Relaxed structures: Ag3VS3Se

In Ag3VS3Se, a fraction x of the Ag atoms was replaced by Li. Every composition used one cell of 16 atoms with 6 of these sites, and the atoms and the lattice relaxed.

Ag3VS3Se (R3m), relaxed in LDA (GPAW):
{"group": "R3m", "cell": {"a": 8.317, "c": 9.743}, "sites": [["Ag", "9b", 0.0004, 0.5002, 0.6688], ["S", "9b", 0.1882, 0.3763, 0.7576], ["Se", "3a", 0, 0, 0.4141], ["V", "3a", 0, 0, 0.1681]]}

LiAg2VS3Se (Cm), relaxed in r2SCAN (VASP):
{"group": "Cm", "cell": {"a": 8.244, "b": 8.487, "c": 6.122, "beta": 92.66}, "sites": [["Ag", "4b", 0.4195, 0.2503, 0.1679], ["Li", "2a", 0.1672, 0, 0.6716], ["S", "2a", 0.4615, 0.5, 0.3815], ["S", "4b", 0.1634, 0.2039, 0.9465], ["Se", "2a", 0.3982, 0, 0.4112], ["V", "2a", 0.1686, 0, 0.168]]}

LiAg2VS3Se (Cm), relaxed in PBEsol (VASP):
{"group": "Cm", "cell": {"a": 8.109, "b": 8.299, "c": 6.085, "beta": 92.19}, "sites": [["Ag", "4b", 0.4201, 0.2505, 0.1667], ["Li", "2a", 0.164, 0, 0.6727], ["S", "2a", 0.4571, 0.5, 0.3828], ["S", "4b", 0.165, 0.2086, 0.9457], ["Se", "2a", 0.4007, 0, 0.4125], ["V", "2a", 0.169, 0, 0.1683]]}

LiAg2VS3Se (Cm), relaxed in LDA (GPAW):
{"group": "Cm", "cell": {"a": 7.968, "b": 8.168, "c": 5.944, "beta": 93.39}, "sites": [["Ag", "4b", 0.4193, 0.2501, 0.1671], ["Li", "2a", 0.1704, 0, 0.6726], ["S", "2a", 0.4563, 0.5, 0.3859], ["S", "4b", 0.1606, 0.211, 0.941], ["Se", "2a", 0.4067, 0, 0.4182], ["V", "2a", 0.1681, 0, 0.1683]]}

Li2AgVS3Se (Cm), relaxed in r2SCAN (VASP) (doubtful: two programs disagree under PBEsol):
{"group": "Cm", "cell": {"a": 8.345, "b": 8.75, "c": 5.818, "beta": 92.17}, "sites": [["Ag", "2a", 0.331, 0.5, 0.3312], ["Li", "4b", 0.0818, 0.2456, 0.8285], ["S", "2a", 0.0485, 0, 0.6381], ["S", "4b", 0.3352, 0.2912, 0.0337], ["Se", "2a", 0.0941, 0.5, 0.6127], ["V", "2a", 0.3311, 0.5, 0.8323]]}

Li2AgVS3Se (Cm), relaxed in PBEsol (VASP) (doubtful: two programs disagree under PBEsol):
{"group": "Cm", "cell": {"a": 8.371, "b": 8.625, "c": 5.706, "beta": 91.89}, "sites": [["Ag", "2a", 0.3318, 0.5, 0.3287], ["Li", "4b", 0.0818, 0.2449, 0.834], ["S", "2a", 0.0475, 0, 0.6319], ["S", "4b", 0.3348, 0.2885, 0.036], ["Se", "2a", 0.0954, 0.5, 0.6079], ["V", "2a", 0.3309, 0.5, 0.8303]]}

Li2AgVS3Se (Cm), relaxed in LDA (GPAW):
{"group": "Cm", "cell": {"a": 8.083, "b": 8.543, "c": 5.613, "beta": 92.08}, "sites": [["Ag", "2a", 0.3314, 0.5, 0.3309], ["Li", "4b", 0.0817, 0.2455, 0.8282], ["S", "2a", 0.0542, 0, 0.6323], ["S", "4b", 0.3354, 0.2879, 0.0402], ["Se", "2a", 0.0881, 0.5, 0.6068], ["V", "2a", 0.3311, 0.5, 0.8322]]}

Li5AgV2S6Se2 (Cm), relaxed in PBEsol (VASP):
{"group": "Cm", "cell": {"a": 14.097, "b": 8.56, "c": 8.323, "beta": 124.28}, "sites": [["Ag", "2a", 0.1643, 0, 0.3334], ["Li", "2a", 0.1632, 0.5, 0.8265], ["Li", "4b", 0.4169, 0.2452, 0.3356], ["Li", "4b", 0.4178, 0.255, 0.8364], ["S", "2a", 0.3132, 0, 0.2649], ["S", "2a", 0.3169, 0.5, 0.7779], ["S", "4b", 0.0174, 0.2968, 0.6829], ["S", "4b", 0.0205, 0.2135, 0.1864], ["Se", "2a", 0.3019, 0, 0.7087], ["Se", "2a", 0.3038, 0.5, 0.1979], ["V", "2a", 0.4098, 0, 0.5795], ["V", "2a", 0.4204, 0.5, 0.0898]]}

Li5AgV2S6Se2 (Cm), relaxed in LDA (GPAW):
{"group": "Cm", "cell": {"a": 13.725, "b": 8.434, "c": 8.099, "beta": 123.62}, "sites": [["Ag", "2a", 0.1649, 0, 0.3328], ["Li", "2a", 0.1637, 0.5, 0.8308], ["Li", "4b", 0.4152, 0.2539, 0.8344], ["Li", "4b", 0.4167, 0.2465, 0.3358], ["S", "2a", 0.3149, 0, 0.2609], ["S", "2a", 0.3157, 0.5, 0.7734], ["S", "4b", 0.0196, 0.2951, 0.6845], ["S", "4b", 0.0219, 0.2154, 0.1856], ["Se", "2a", 0.2993, 0, 0.7109], ["Se", "2a", 0.3023, 0.5, 0.2025], ["V", "2a", 0.4107, 0, 0.5799], ["V", "2a", 0.4205, 0.5, 0.0894]]}

Li3VS3Se (R3m), relaxed in LDA (GPAW):
{"group": "R3m", "cell": {"a": 8.37, "c": 9.717}, "sites": [["Li", "9b", 0.0041, 0.502, 0.6687], ["S", "9b", 0.1952, 0.3904, 0.7614], ["Se", "3a", 0, 0, 0.4017], ["V", "3a", 0, 0, 0.1691]]}
